Relaxed structures: Si2CGe

Films of Si2CGe with (11-20) faces were cut to different thicknesses. Each has the bulk's composition, and bare surfaces. Indices refer to the conventional cell of the ordered crystal (P3m1). The in-plane lattice was held at the bulk's, and all atoms relaxed.

Si2CGe (P3m1), relaxed in LDA (GPAW):
{"group": "P3m1", "cell": {"a": 3.421, "c": 11.724}, "sites": [["C", "1a", 0, 0, 0.165], ["C", "1c", "2/3", "1/3", 0.9579], ["Ge", "1a", 0, 0, 0.703], ["Ge", "1c", "2/3", "1/3", 0.4111], ["Si", "1a", 0, 0, 0.0035], ["Si", "1a", 0, 0, 0.5044], ["Si", "1c", "2/3", "1/3", 0.2083], ["Si", "1c", "2/3", "1/3", 0.7968]]}

The (11-20) surface of Si2CGe (P3m1), 3.4 Å film, relaxed in LDA (GPAW):
16
Lattice="11.7239 0 0 0 5.9254 0 0 0 14.7105" pbc="T T F"
Ge 3.66 5.028 5.928
Ge 6.841 0.895 5.956
Si 8.892 0.823 7.125
Si 5.738 5.096 7.074
C 0.765 0.749 7.181
C 9.801 5.233 7.185
Si 11.578 5.184 7.245
Si 2.552 0.692 7.254
Si 11.578 2.221 7.465
C 9.801 2.27 7.525
C 0.765 3.712 7.529
Si 2.552 3.655 7.456
Si 5.738 2.134 7.637
Si 8.892 3.786 7.586
Ge 3.66 2.065 8.783
Ge 6.841 3.858 8.754

The (11-20) surface of Si2CGe (P3m1), 5.1 Å film, relaxed in LDA (GPAW):
24
Lattice="11.7239 0 0 0 5.9254 0 0 0 16.421" pbc="T T F"
Ge 6.889 1.392 5.9
Ge 3.537 4.645 5.92
Si 2.464 0.699 6.669
Si 5.717 5.358 6.741
C 0.677 0.826 6.859
C 9.817 5.032 6.915
Si 11.596 5.124 6.902
Si 8.944 0.731 7.032
Si 5.834 1.55 8.21
Si 0.02 1.99 8.21
C 9.852 2.007 8.21
Ge 3.562 2.161 8.21
Ge 6.85 3.785 8.21
Si 9.223 3.803 8.21
C 0.632 3.903 8.21
Si 2.502 4.297 8.21
Si 8.944 0.731 9.389
C 9.817 5.032 9.506
Si 11.596 5.124 9.519
C 0.677 0.826 9.562
Si 5.717 5.358 9.68
Si 2.464 0.699 9.752
Ge 6.889 1.392 10.521
Ge 3.537 4.645 10.501

The (11-20) surface of Si2CGe (P3m1), 6.8 Å film, relaxed in LDA (GPAW):
32
Lattice="11.7239 0 0 0 5.9254 0 0 0 18.1315" pbc="T T F"
Ge 7.009 1.33 5.701
Ge 3.552 4.744 5.671
Si 5.765 5.417 6.566
Si 2.44 0.631 6.675
C 0.675 0.8 6.947
Si 8.97 0.793 7.033
C 9.764 5.097 7.048
Si 11.523 5.179 7.124
Si 5.812 1.592 7.97
Si 2.526 4.199 7.951
Ge 6.76 3.83 8.094
Si 0.03 1.965 8.228
C 9.805 1.99 8.213
Ge 3.503 2.077 8.16
C 0.62 3.898 8.199
Si 9.176 3.861 8.277
C 0.62 0.935 9.932
Si 9.176 0.899 9.854
Si 0.03 4.928 9.904
C 9.805 4.953 9.919
Ge 6.76 0.867 10.037
Ge 3.503 5.04 9.971
Si 2.526 1.236 10.181
Si 5.812 4.555 10.161
Si 11.523 2.216 11.008
C 9.764 2.134 11.084
Si 8.97 3.755 11.099
C 0.675 3.763 11.184
Si 2.44 3.593 11.457
Si 5.765 2.454 11.566
Ge 7.009 4.293 12.43
Ge 3.552 1.782 12.46

The (11-20) surface of Si2CGe (P3m1), 8.6 Å film, relaxed in LDA (GPAW):
40
Lattice="11.7239 0 0 0 5.9254 0 0 0 19.842" pbc="T T F"
Ge 7.089 1.408 5.714
Ge 3.531 4.717 5.66
Si 5.756 5.486 6.522
Si 2.378 0.629 6.575
C 0.642 0.828 6.96
Si 8.97 0.799 7.109
C 9.764 5.105 7.078
Si 11.508 5.204 7.179
Si 5.791 1.594 7.938
Ge 6.795 3.811 7.912
Ge 3.489 2.091 7.985
Si 2.492 4.195 7.959
Si 0.021 1.958 8.305
C 0.602 3.907 8.297
Si 9.179 3.882 8.34
C 9.805 1.997 8.35
Ge 6.848 0.83 9.921
Si 9.264 0.931 9.921
C 0.582 1.019 9.921
Si 2.504 1.153 9.921
Si 5.849 4.616 9.921
C 9.765 4.842 9.921
Si 0.005 4.907 9.921
Ge 3.519 4.985 9.921
Si 0.021 1.958 11.537
C 9.805 1.997 11.492
C 0.602 3.907 11.545
Si 9.179 3.882 11.502
Si 5.791 1.594 11.904
Ge 3.489 2.091 11.857
Ge 6.795 3.811 11.93
Si 2.492 4.195 11.883
Si 8.97 0.799 12.733
Si 11.508 5.204 12.663
C 9.764 5.105 12.764
C 0.642 0.828 12.882
Si 2.378 0.629 13.267
Si 5.756 5.486 13.32
Ge 7.089 1.408 14.128
Ge 3.531 4.717 14.182
